In2Sb4Te9 (Cm)

The starting structure is that of Sb2Te3 (R-3m), with 1/3 of the Sb replaced by In in one ordered arrangement.

HSE06+D3: hybrid DFT (VASP), gave the structure
r2SCAN+D3(BJ): meta-GGA DFT (VASP), relaxed for itself
MACE-MPA-0+D3(BJ): machine-learned potential, relaxed for itself

Computing times, on virtual CPUs of a shared Intel Xeon server
Method | k-points | One run
HSE06+D3 (VASP) | 2×2×2 | 7.9 min on 16 CPUs
r2SCAN+D3(BJ) (VASP) | 4×4×3 | 3.5 min on 6 CPUs
r2SCAN+D4 (VASP) | 4×4×3 | 5.5 min on 4 CPUs
HLE17 (VASP) | 4×4×3 | 18 min on 4 CPUs
sX-LDA (VASP) | 2×2×2 | 6 min on 12 CPUs
MACE-MPA-0+D3(BJ) | n/a | under 1 s on 1 CPU
One run is the wall time to compute the 15-atom cell from scratch, at fixed geometry with those k-points, plus any analysis of its bands, orbitals and charges, which differs between methods. Semilocal runs correct the energies, forces and stresses of HSE06+D3 (VASP) and sX-LDA (VASP) for a coarse k-mesh, and a single run's time leaves them out.

Spin-orbit coupling is left out of the properties listed below, though the crystal holds Sb and Te. HSE06+D3 (VASP): In tests on layered crystals, this functional mostly had a layer's own lattice within 1%, but put the layers 2 to 3% too far apart. The HSE06+D3 k-mesh is coarse, which can put its gap about 0.05 eV off.

The crystal is monoclinic (Cm). Its primitive cell in extended XYZ format, in Å:
15
Lattice="3.6796 -6.374 0.007 3.6796 6.374 0.007 -2.4368 0 10.2217" pbc="T T T"
In 2.462 4.247 8.279
In 2.462 -4.247 8.279
Sb 2.47 0 8.224
Sb 2.467 0 1.95
Sb 2.445 4.259 1.941
Sb 2.445 -4.259 1.941
Te 4.906 0 3.647
Te 0.008 0 6.691
Te -2.366 0 10.177
Te 1.227 -2.124 3.605
Te 3.698 -2.135 6.691
Te 1.217 -2.185 10.186
Te 1.227 2.124 3.605
Te 3.698 2.135 6.691
Te 1.217 2.185 10.186

Band gap (eV): HSE06+D3 gives 0.40, r2SCAN+D3(BJ) gives 0.22
Formation energy (eV/atom): r2SCAN+D3(BJ) gives −0.217, MACE-MPA-0+D3(BJ) gives −0.183
Volume per atom (Å³): HSE06+D3 gives 31.98, r2SCAN+D3(BJ) gives 32.38, MACE-MPA-0+D3(BJ) gives 31.03
Bulk modulus (GPa): MACE-MPA-0+D3(BJ) gives 34
Harmonic-mean electron mass (m_e): HSE06+D3 gives 0.199

At 0 K, MACE-MPA-0+D3(BJ) finds no imaginary vibration in a supercell of 60 atoms.